Relaxed structures: CdZnSeTe

In CdZnSeTe, every Zn atom was replaced by Mn or Hg. Each began in the structure of CdZnSeTe, and the atoms and the lattice relaxed within its symmetry.

CdMnSeTe (I-4m2), held on the lattice of CdZnSeTe, spin-polarized, relaxed in PBE (VASP):
{"group": "I-4m2", "cell": {"a": 8.725, "c": 12.481}, "sites": [["Cd", "2c", 0, 0.5, 0.25], ["Cd", "2d", 0, 0.5, 0.75], ["Cd", "4e", 0, 0, 0.2566], ["Mn", "8g", 0.235, 0.235, 0.5], ["Se", "8i", 0, 0.251, 0.6192], ["Te", "8i", 0, 0.2484, 0.1128]]}
